Relaxed structures: Sc3IrO6

Biaxial strain was applied to Sc3IrO6 in the (0001) plane. Positive strain is tensile. Indices refer to the conventional cell of the ordered crystal (R-3). The atoms and the rest of the lattice relaxed, so that the only stress is the imposed one.

Sc3IrO6 (R-3), relaxed in PBEsol (Quantum ESPRESSO):
{"group": "R-3", "cell": {"a": 8.805, "c": 10.331}, "sites": [["Ir", "3a", 0, 0, 0], ["Ir", "3b", 0, 0, 0.5], ["O", "18f", 0.021, 0.2146, 0.4012], ["O", "18f", 0.0276, 0.1859, 0.8692], ["Sc", "18f", 0.0428, 0.267, 0.2057]]}

Sc3IrO6 (R-3), -1% biaxial strain in the (0001) plane, relaxed in r2SCAN (VASP):
{"group": "R-3", "cell": {"a": 8.791, "c": 10.534}, "sites": [["Ir", "3a", 0, 0, 0], ["Ir", "3b", 0, 0, 0.5], ["O", "18f", 0.0193, 0.2143, 0.4004], ["O", "18f", 0.0274, 0.1857, 0.8693], ["Sc", "18f", 0.0427, 0.2672, 0.2072]]}

Sc3IrO6 (R-3), -1% biaxial strain in the (0001) plane, relaxed in PBEsol (Quantum ESPRESSO):
{"group": "R-3", "cell": {"a": 8.717, "c": 10.466}, "sites": [["Ir", "3a", 0, 0, 0], ["Ir", "3b", 0, 0, 0.5], ["O", "18f", 0.0191, 0.2139, 0.4004], ["O", "18f", 0.0274, 0.1853, 0.8692], ["Sc", "18f", 0.043, 0.2677, 0.2072]]}

Sc3IrO6 (R-3), -0.5% biaxial strain in the (0001) plane, relaxed in r2SCAN (VASP):
{"group": "R-3", "cell": {"a": 8.835, "c": 10.469}, "sites": [["Ir", "3a", 0, 0, 0], ["Ir", "3b", 0, 0, 0.5], ["O", "18f", 0.0202, 0.2146, 0.4007], ["O", "18f", 0.0275, 0.186, 0.8692], ["Sc", "18f", 0.0426, 0.2668, 0.2064]]}

Sc3IrO6 (R-3), -0.5% biaxial strain in the (0001) plane, relaxed in PBEsol (Quantum ESPRESSO):
{"group": "R-3", "cell": {"a": 8.761, "c": 10.399}, "sites": [["Ir", "3a", 0, 0, 0], ["Ir", "3b", 0, 0, 0.5], ["O", "18f", 0.0201, 0.2143, 0.4008], ["O", "18f", 0.0275, 0.1856, 0.8692], ["Sc", "18f", 0.0428, 0.2673, 0.2064]]}

Sc3IrO6 (R-3), +0.5% biaxial strain in the (0001) plane, relaxed in r2SCAN (VASP):
{"group": "R-3", "cell": {"a": 8.924, "c": 10.336}, "sites": [["Ir", "3a", 0, 0, 0], ["Ir", "3b", 0, 0, 0.5], ["O", "18f", 0.0221, 0.2152, 0.4014], ["O", "18f", 0.0276, 0.1865, 0.8693], ["Sc", "18f", 0.0425, 0.2662, 0.205]]}

Sc3IrO6 (R-3), +0.5% biaxial strain in the (0001) plane, relaxed in PBEsol (Quantum ESPRESSO):
{"group": "R-3", "cell": {"a": 8.849, "c": 10.263}, "sites": [["Ir", "3a", 0, 0, 0], ["Ir", "3b", 0, 0, 0.5], ["O", "18f", 0.022, 0.2148, 0.4015], ["O", "18f", 0.0277, 0.1862, 0.8693], ["Sc", "18f", 0.0427, 0.2666, 0.2049]]}

Sc3IrO6 (R-3), +1% biaxial strain in the (0001) plane, relaxed in r2SCAN (VASP):
{"group": "R-3", "cell": {"a": 8.969, "c": 10.269}, "sites": [["Ir", "3a", 0, 0, 0], ["Ir", "3b", 0, 0, 0.5], ["O", "18f", 0.023, 0.2154, 0.4017], ["O", "18f", 0.0277, 0.1868, 0.8693], ["Sc", "18f", 0.0424, 0.2659, 0.2042]]}

Sc3IrO6 (R-3), +1% biaxial strain in the (0001) plane, relaxed in PBEsol (Quantum ESPRESSO):
{"group": "R-3", "cell": {"a": 8.893, "c": 10.193}, "sites": [["Ir", "3a", 0, 0, 0], ["Ir", "3b", 0, 0, 0.5], ["O", "18f", 0.0229, 0.2151, 0.4019], ["O", "18f", 0.0278, 0.1866, 0.8694], ["Sc", "18f", 0.0427, 0.2662, 0.2041]]}

Sc3IrO6 (R-3), +1% biaxial strain in the (0001) plane, other dimensions held, relaxed in r2SCAN (VASP):
{"group": "R-3", "cell": {"a": 8.969, "c": 10.403}, "sites": [["Ir", "3a", 0, 0, 0], ["Ir", "3b", 0, 0, 0.5], ["O", "18f", 0.0228, 0.2155, 0.4018], ["O", "18f", 0.0275, 0.1861, 0.8693], ["Sc", "18f", 0.0424, 0.266, 0.2052]]}

Sc3IrO6 (R-3), +1% biaxial strain in the (0001) plane, other dimensions held, relaxed in PBEsol (Quantum ESPRESSO):
{"group": "R-3", "cell": {"a": 8.893, "c": 10.331}, "sites": [["Ir", "3a", 0, 0, 0], ["Ir", "3b", 0, 0, 0.5], ["O", "18f", 0.0227, 0.2152, 0.4019], ["O", "18f", 0.0276, 0.1858, 0.8694], ["Sc", "18f", 0.0427, 0.2664, 0.2051]]}
